Relaxed structures: In3GaO6

In In3GaO6, one In atom in 12 (site 3 of 3) was replaced by Zn, Zr or Sn. All runs used one cell of 40 atoms, in which the atoms and the lattice relaxed.

Zn substituting for In (site 3 of 3) in In3GaO6 (R3), 1 in 12, spin-polarized, relaxed in PBEsol (VASP):
{"group": "R3", "cell": {"a": 10.744, "c": 14.203}, "sites": [["Ga", "3a", 0, 0, 0.8493], ["Ga", "9b", 0.1675, 0.832, 0.1873], ["In", "3a", 0, 0, 0.1411], ["In", "3a", 0, 0, 0.358], ["In", "9b", 0.0012, 0.5004, 0.6386], ["In", "9b", 0.0023, 0.5004, 0.1429], ["In", "9b", 0.0062, 0.5033, 0.3573], ["O", "9b", 0.0048, 0.3598, 0.7547], ["O", "9b", 0.0048, 0.1798, 0.583], ["O", "9b", 0.0058, 0.6859, 0.582], ["O", "9b", 0.0154, 0.1625, 0.2494], ["O", "9b", 0.0193, 0.827, 0.0875], ["O", "9b", 0.1415, 0.14, 0.7528], ["O", "9b", 0.1702, 0.693, 0.0868], ["O", "9b", 0.1722, 0.0201, 0.9152], ["Zn", "3a", 0, 0, 0.6391]]}

Zr substituting for In (site 3 of 3) in In3GaO6 (R3), 1 in 12, relaxed in PBEsol (VASP):
{"group": "R3", "cell": {"a": 10.82, "c": 14.281}, "sites": [["Ga", "3a", 0, 0, 0.8559], ["Ga", "9b", 0.0003, 0.5015, 0.8516], ["In", "3a", 0, 0, 0.1436], ["In", "3a", 0, 0, 0.3585], ["In", "9b", 0.1664, 0.8315, 0.4749], ["In", "9b", 0.1675, 0.3351, 0.971], ["In", "9b", 0.1686, 0.8313, 0.6927], ["O", "9b", 0.0018, 0.3575, 0.7549], ["O", "9b", 0.0019, 0.1759, 0.5839], ["O", "9b", 0.0046, 0.8625, 0.7515], ["O", "9b", 0.0074, 0.6877, 0.5816], ["O", "9b", 0.0168, 0.1634, 0.2493], ["O", "9b", 0.0243, 0.8318, 0.0871], ["O", "9b", 0.1693, 0.6918, 0.0875], ["O", "9b", 0.1734, 0.0203, 0.9148], ["Zr", "3a", 0, 0, 0.6398]]}

Sn substituting for In (site 3 of 3) in In3GaO6 (R3), 1 in 12, relaxed in PBEsol (VASP):
{"group": "R3", "cell": {"a": 10.818, "c": 14.258}, "sites": [["Ga", "3a", 0, 0, 0.8566], ["Ga", "9b", 0.165, 0.8315, 0.1853], ["In", "3a", 0, 0, 0.1436], ["In", "3a", 0, 0, 0.3589], ["In", "9b", 0.1664, 0.8328, 0.4746], ["In", "9b", 0.1675, 0.3351, 0.9711], ["In", "9b", 0.1681, 0.3368, 0.6918], ["O", "9b", 0.0027, 0.3587, 0.7552], ["O", "9b", 0.0038, 0.1785, 0.5841], ["O", "9b", 0.0042, 0.8617, 0.751], ["O", "9b", 0.0074, 0.6869, 0.5812], ["O", "9b", 0.017, 0.1633, 0.2495], ["O", "9b", 0.0233, 0.8312, 0.087], ["O", "9b", 0.1695, 0.6923, 0.0873], ["O", "9b", 0.1731, 0.0198, 0.9145], ["Sn", "3a", 0, 0, 0.643]]}
